Computed properties of ScCdIn2 (P4/mmm)

This crystal was modelled from ScZnIn2 (P4/mmm) by replacing Zn by Cd.

We optimised the atoms and lattice with plane-wave r2SCAN in VASP, keeping the symmetry. For comparison we relaxed it with PBEsol (GPAW), the machine-learned potential MACE-MPA-0 and optPBE-vdW (VASP).

Computing times, on virtual CPUs of a shared AMD EPYC server
Method | k-points | One run
r2SCAN (VASP) | 9×9×9 | not given
PBEsol (GPAW) | 9×9×9 | 3.4 min on 2 CPUs
optPBE-vdW (VASP) | 9×9×9 | not given
MACE-MPA-0 | n/a | under 1 s on 1 CPU
One run is the wall time to compute the 4-atom cell from scratch, at fixed geometry with those k-points, plus any analysis of its bands, orbitals and charges, which differs between methods.

The Fermi velocity is from interpolated bands, which at times puts it 10 to 20% too low. optPBE-vdW is a nonlocal van der Waals functional whose exchange was fitted to molecular dimers. The density of states is a broadened average over interpolated bands, and can be 20% or more from the value at the Fermi level itself.

data_ScCdIn2
_symmetry_space_group_name_H-M 'P4/mmm'
_symmetry_Int_Tables_number 123
_cell_length_a 4.486
_cell_length_b 4.486
_cell_length_c 4.373
_cell_angle_alpha 90
_cell_angle_beta 90
_cell_angle_gamma 90
loop_
_atom_site_label
_atom_site_fract_x
_atom_site_fract_y
_atom_site_fract_z
Sc1 0 0 0
Cd1 0.5 0.5 0
In1 0 0.5 0.5

Formation energy (eV/atom): r2SCAN gives −0.400, PBEsol gives −0.388, MACE-MPA-0 gives −0.312
Volume per atom (Å³): r2SCAN gives 22.00, PBEsol gives 21.11, MACE-MPA-0 gives 22.69, optPBE-vdW gives 22.76
Bulk modulus (GPa): MACE-MPA-0 gives 58
Density of states at E_F (states/eV per atom): r2SCAN gives 0.34, PBEsol gives 0.35, optPBE-vdW gives 0.39
Mean Fermi velocity (10⁵ m/s): r2SCAN gives 7.9, PBEsol gives 7.5, optPBE-vdW gives 7.1

It has no band gap in r2SCAN, and the states at the Fermi level are mainly Sc d and In p.

At 0 K, MACE-MPA-0 finds no imaginary vibration in a supercell of 64 atoms.